Relaxed structures: Ba2Zn4Al2SiGe

A uniaxial stress strained Ba2Zn4Al2SiGe along [001]. Positive strain is tensile. Indices refer to the conventional cell of the ordered crystal (Amm2). On the tetragonal axes of the simpler crystal in which Si and Ge aren't told apart, [001] is of the type <001>. The atoms and the rest of the lattice relaxed, so that the only stress is the imposed one.

Ba2Zn4Al2SiGe (Amm2), relaxed in LDA (SIESTA):
{"group": "Amm2", "cell": {"a": 6.169, "b": 6.203, "c": 10.582}, "sites": [["Al", "2a", 0, 0, 0.6191], ["Al", "2b", 0.5, 0, 0.1261], ["Ba", "2a", 0, 0, 0.0048], ["Ba", "2b", 0.5, 0, 0.4953], ["Ge", "2a", 0, 0, 0.3723], ["Si", "2b", 0.5, 0, 0.8876], ["Zn", "8f", 0.2615, 0.2318, 0.7512]]}

Ba2Zn4Al2SiGe (Amm2), -0.75% uniaxial strain along [001], relaxed in r2SCAN (our DFT code):
{"group": "Amm2", "cell": {"a": 6.356, "b": 6.383, "c": 10.684}, "sites": [["Al", "2a", 0, 0, 0.6224], ["Al", "2b", 0.5, 0, 0.1229], ["Ba", "2a", 0, 0, 0.0034], ["Ba", "2b", 0.5, 0, 0.4974], ["Ge", "2a", 0, 0, 0.3767], ["Si", "2b", 0.5, 0, 0.8833], ["Zn", "8f", 0.2584, 0.2402, 0.751]]}

Ba2Zn4Al2SiGe (Amm2), -0.75% uniaxial strain along [001], relaxed in PBEsol (our DFT code):
{"group": "Amm2", "cell": {"a": 6.275, "b": 6.305, "c": 10.571}, "sites": [["Al", "2a", 0, 0, 0.6217], ["Al", "2b", 0.5, 0, 0.123], ["Ba", "2a", 0, 0, 0.0033], ["Ba", "2b", 0.5, 0, 0.4975], ["Ge", "2a", 0, 0, 0.3755], ["Si", "2b", 0.5, 0, 0.8831], ["Zn", "8f", 0.258, 0.2402, 0.7515]]}

Ba2Zn4Al2SiGe (Amm2), -0.75% uniaxial strain along [001], relaxed in r2SCAN+SOC (our DFT code):
{"group": "Amm2", "cell": {"a": 6.355, "b": 6.381, "c": 10.686}, "sites": [["Al", "2a", 0, 0, 0.6224], ["Al", "2b", 0.5, 0, 0.1229], ["Ba", "2a", 0, 0, 0.0033], ["Ba", "2b", 0.5, 0, 0.4974], ["Ge", "2a", 0, 0, 0.3767], ["Si", "2b", 0.5, 0, 0.8832], ["Zn", "8f", 0.2585, 0.2402, 0.751]]}

Ba2Zn4Al2SiGe (Amm2), -0.75% uniaxial strain along [001], relaxed in HSE06 (our DFT code):
{"group": "Amm2", "cell": {"a": 6.35, "b": 6.364, "c": 10.856}, "sites": [["Al", "2a", 0, 0, 0.6192], ["Al", "2b", 0.5, 0, 0.1196], ["Ba", "2a", 0, 0, 0.0023], ["Ba", "2b", 0.5, 0, 0.498], ["Ge", "2a", 0, 0, 0.3792], ["Si", "2b", 0.5, 0, 0.8848], ["Zn", "8f", 0.257, 0.242, 0.7517]]}

Ba2Zn4Al2SiGe (Amm2), -0.75% uniaxial strain along [001], relaxed in LDA (SIESTA):
{"group": "Amm2", "cell": {"a": 6.182, "b": 6.226, "c": 10.502}, "sites": [["Al", "2a", 0, 0, 0.6187], ["Al", "2b", 0.5, 0, 0.1271], ["Ba", "2a", 0, 0, 0.0058], ["Ba", "2b", 0.5, 0, 0.4949], ["Ge", "2a", 0, 0, 0.3711], ["Si", "2b", 0.5, 0, 0.888], ["Zn", "8f", 0.2617, 0.2305, 0.7511]]}

Ba2Zn4Al2SiGe (Amm2), -1.5% uniaxial strain along [001], relaxed in r2SCAN (our DFT code):
{"group": "Amm2", "cell": {"a": 6.369, "b": 6.401, "c": 10.603}, "sites": [["Al", "2a", 0, 0, 0.6224], ["Al", "2b", 0.5, 0, 0.1233], ["Ba", "2a", 0, 0, 0.004], ["Ba", "2b", 0.5, 0, 0.4975], ["Ge", "2a", 0, 0, 0.3761], ["Si", "2b", 0.5, 0, 0.8832], ["Zn", "8f", 0.2587, 0.2397, 0.7509]]}

Ba2Zn4Al2SiGe (Amm2), -1.5% uniaxial strain along [001], relaxed in PBEsol (our DFT code):
{"group": "Amm2", "cell": {"a": 6.288, "b": 6.323, "c": 10.491}, "sites": [["Al", "2a", 0, 0, 0.6217], ["Al", "2b", 0.5, 0, 0.1235], ["Ba", "2a", 0, 0, 0.0038], ["Ba", "2b", 0.5, 0, 0.4975], ["Ge", "2a", 0, 0, 0.3749], ["Si", "2b", 0.5, 0, 0.883], ["Zn", "8f", 0.2581, 0.2398, 0.7514]]}

Ba2Zn4Al2SiGe (Amm2), -1.5% uniaxial strain along [001], relaxed in r2SCAN+SOC (our DFT code):
{"group": "Amm2", "cell": {"a": 6.368, "b": 6.399, "c": 10.606}, "sites": [["Al", "2a", 0, 0, 0.6224], ["Al", "2b", 0.5, 0, 0.1233], ["Ba", "2a", 0, 0, 0.004], ["Ba", "2b", 0.5, 0, 0.4974], ["Ge", "2a", 0, 0, 0.3761], ["Si", "2b", 0.5, 0, 0.8832], ["Zn", "8f", 0.2587, 0.2396, 0.7509]]}

Ba2Zn4Al2SiGe (Amm2), -1.5% uniaxial strain along [001], relaxed in HSE06 (our DFT code):
{"group": "Amm2", "cell": {"a": 6.366, "b": 6.382, "c": 10.774}, "sites": [["Al", "2a", 0, 0, 0.6194], ["Al", "2b", 0.5, 0, 0.1196], ["Ba", "2a", 0, 0, 0.0029], ["Ba", "2b", 0.5, 0, 0.4984], ["Ge", "2a", 0, 0, 0.3787], ["Si", "2b", 0.5, 0, 0.8842], ["Zn", "8f", 0.2571, 0.242, 0.7517]]}

Ba2Zn4Al2SiGe (Amm2), -1.5% uniaxial strain along [001], relaxed in LDA (SIESTA):
{"group": "Amm2", "cell": {"a": 6.193, "b": 6.247, "c": 10.423}, "sites": [["Al", "2a", 0, 0, 0.6182], ["Al", "2b", 0.5, 0, 0.1284], ["Ba", "2a", 0, 0, 0.0067], ["Ba", "2b", 0.5, 0, 0.4943], ["Ge", "2a", 0, 0, 0.37], ["Si", "2b", 0.5, 0, 0.8886], ["Zn", "8f", 0.2621, 0.2289, 0.751]]}

Ba2Zn4Al2SiGe (Amm2), -2.25% uniaxial strain along [001], relaxed in r2SCAN (our DFT code):
{"group": "Amm2", "cell": {"a": 6.383, "b": 6.419, "c": 10.522}, "sites": [["Al", "2a", 0, 0, 0.6224], ["Al", "2b", 0.5, 0, 0.1238], ["Ba", "2a", 0, 0, 0.0046], ["Ba", "2b", 0.5, 0, 0.4975], ["Ge", "2a", 0, 0, 0.3754], ["Si", "2b", 0.5, 0, 0.8831], ["Zn", "8f", 0.2589, 0.2391, 0.7508]]}

Ba2Zn4Al2SiGe (Amm2), -2.25% uniaxial strain along [001], relaxed in PBEsol (our DFT code):
{"group": "Amm2", "cell": {"a": 6.301, "b": 6.342, "c": 10.411}, "sites": [["Al", "2a", 0, 0, 0.6217], ["Al", "2b", 0.5, 0, 0.1241], ["Ba", "2a", 0, 0, 0.0044], ["Ba", "2b", 0.5, 0, 0.4975], ["Ge", "2a", 0, 0, 0.3743], ["Si", "2b", 0.5, 0, 0.8829], ["Zn", "8f", 0.2582, 0.2392, 0.7513]]}

Ba2Zn4Al2SiGe (Amm2), -2.25% uniaxial strain along [001], relaxed in vdW-DF3-opt2 (Quantum ESPRESSO):
{"group": "Amm2", "cell": {"a": 6.371, "b": 6.407, "c": 10.42}, "sites": [["Al", "2a", 0, 0, 0.623], ["Al", "2b", 0.5, 0, 0.1245], ["Ba", "2a", 0, 0, 0.0044], ["Ba", "2b", 0.5, 0, 0.4978], ["Ge", "2a", 0, 0, 0.3758], ["Si", "2b", 0.5, 0, 0.883], ["Zn", "8f", 0.2579, 0.2403, 0.7504]]}

Ba2Zn4Al2SiGe (Amm2), -2.25% uniaxial strain along [001], relaxed in r2SCAN+SOC (our DFT code):
{"group": "Amm2", "cell": {"a": 6.382, "b": 6.417, "c": 10.525}, "sites": [["Al", "2a", 0, 0, 0.6224], ["Al", "2b", 0.5, 0, 0.1238], ["Ba", "2a", 0, 0, 0.0046], ["Ba", "2b", 0.5, 0, 0.4974], ["Ge", "2a", 0, 0, 0.3754], ["Si", "2b", 0.5, 0, 0.8831], ["Zn", "8f", 0.259, 0.2391, 0.7508]]}

Ba2Zn4Al2SiGe (Amm2), -2.25% uniaxial strain along [001], relaxed in HSE06 (our DFT code):
{"group": "Amm2", "cell": {"a": 6.381, "b": 6.401, "c": 10.692}, "sites": [["Al", "2a", 0, 0, 0.6195], ["Al", "2b", 0.5, 0, 0.1199], ["Ba", "2a", 0, 0, 0.0036], ["Ba", "2b", 0.5, 0, 0.4986], ["Ge", "2a", 0, 0, 0.378], ["Si", "2b", 0.5, 0, 0.8839], ["Zn", "8f", 0.2571, 0.2418, 0.7516]]}

Ba2Zn4Al2SiGe (Amm2), -2.25% uniaxial strain along [001], relaxed in LDA (SIESTA):
{"group": "Amm2", "cell": {"a": 6.205, "b": 6.27, "c": 10.343}, "sites": [["Al", "2a", 0, 0, 0.6177], ["Al", "2b", 0.5, 0, 0.1297], ["Ba", "2a", 0, 0, 0.0077], ["Ba", "2b", 0.5, 0, 0.4937], ["Ge", "2a", 0, 0, 0.3687], ["Si", "2b", 0.5, 0, 0.8892], ["Zn", "8f", 0.2625, 0.2273, 0.7508]]}

Ba2Zn4Al2SiGe (Amm2), -2.25% uniaxial strain along [001], other dimensions held, relaxed in r2SCAN (our DFT code):
{"group": "Amm2", "cell": {"a": 6.342, "b": 6.365, "c": 10.522}, "sites": [["Al", "2a", 0, 0, 0.6223], ["Al", "2b", 0.5, 0, 0.1233], ["Ba", "2a", 0, 0, 0.0041], ["Ba", "2b", 0.5, 0, 0.4977], ["Ge", "2a", 0, 0, 0.3758], ["Si", "2b", 0.5, 0, 0.883], ["Zn", "8f", 0.2585, 0.2398, 0.751]]}

Ba2Zn4Al2SiGe (Amm2), -2.25% uniaxial strain along [001], other dimensions held, relaxed in PBEsol (our DFT code):
{"group": "Amm2", "cell": {"a": 6.262, "b": 6.287, "c": 10.411}, "sites": [["Al", "2a", 0, 0, 0.6215], ["Al", "2b", 0.5, 0, 0.1236], ["Ba", "2a", 0, 0, 0.0039], ["Ba", "2b", 0.5, 0, 0.4976], ["Ge", "2a", 0, 0, 0.3747], ["Si", "2b", 0.5, 0, 0.8829], ["Zn", "8f", 0.2578, 0.2398, 0.7514]]}

Ba2Zn4Al2SiGe (Amm2), -2.25% uniaxial strain along [001], other dimensions held, relaxed in r2SCAN+SOC (our DFT code):
{"group": "Amm2", "cell": {"a": 6.341, "b": 6.364, "c": 10.525}, "sites": [["Al", "2a", 0, 0, 0.6223], ["Al", "2b", 0.5, 0, 0.1234], ["Ba", "2a", 0, 0, 0.0041], ["Ba", "2b", 0.5, 0, 0.4976], ["Ge", "2a", 0, 0, 0.3758], ["Si", "2b", 0.5, 0, 0.883], ["Zn", "8f", 0.2585, 0.2397, 0.751]]}

Ba2Zn4Al2SiGe (Amm2), -2.25% uniaxial strain along [001], other dimensions held, relaxed in HSE06 (our DFT code):
{"group": "Amm2", "cell": {"a": 6.336, "b": 6.346, "c": 10.692}, "sites": [["Al", "2a", 0, 0, 0.6194], ["Al", "2b", 0.5, 0, 0.1197], ["Ba", "2a", 0, 0, 0.0031], ["Ba", "2b", 0.5, 0, 0.4986], ["Ge", "2a", 0, 0, 0.3784], ["Si", "2b", 0.5, 0, 0.884], ["Zn", "8f", 0.2569, 0.2422, 0.7517]]}

Ba2Zn4Al2SiGe (Amm2), -2.25% uniaxial strain along [001], other dimensions held, relaxed in LDA (SIESTA):
{"group": "Amm2", "cell": {"a": 6.169, "b": 6.203, "c": 10.343}, "sites": [["Al", "2a", 0, 0, 0.6181], ["Al", "2b", 0.5, 0, 0.1281], ["Ba", "2a", 0, 0, 0.0066], ["Ba", "2b", 0.5, 0, 0.4947], ["Ge", "2a", 0, 0, 0.3701], ["Si", "2b", 0.5, 0, 0.8883], ["Zn", "8f", 0.2614, 0.2298, 0.751]]}
